Relaxed structures: Rh5Fe

Hydrostatic pressure was applied to Rh5Fe. The atoms and the lattice relaxed at each pressure.

Rh5Fe (P4/mmm), at 5 GPa, spin-polarized, not the ground state, relaxed in PBEsol (VASP) (doubtful):
{"group": "P4/mmm", "cell": {"a": 2.649, "c": 11.031}, "sites": [["Fe", "1a", 0, 0, 0], ["Rh", "1d", 0.5, 0.5, 0.5], ["Rh", "2g", 0, 0, 0.3299], ["Rh", "2h", 0.5, 0.5, 0.157]]}

Rh5Fe (P4/mmm), at 10 GPa, spin-polarized, not the ground state, relaxed in PBEsol (VASP) (doubtful):
{"group": "P4/mmm", "cell": {"a": 2.634, "c": 10.967}, "sites": [["Fe", "1a", 0, 0, 0], ["Rh", "1d", 0.5, 0.5, 0.5], ["Rh", "2g", 0, 0, 0.3297], ["Rh", "2h", 0.5, 0.5, 0.1564]]}

Rh5Fe (P4/mmm), at 15 GPa, spin-polarized, not the ground state, relaxed in PBEsol (VASP):
{"group": "P4/mmm", "cell": {"a": 2.62, "c": 10.909}, "sites": [["Fe", "1a", 0, 0, 0], ["Rh", "1d", 0.5, 0.5, 0.5], ["Rh", "2g", 0, 0, 0.3295], ["Rh", "2h", 0.5, 0.5, 0.1558]]}
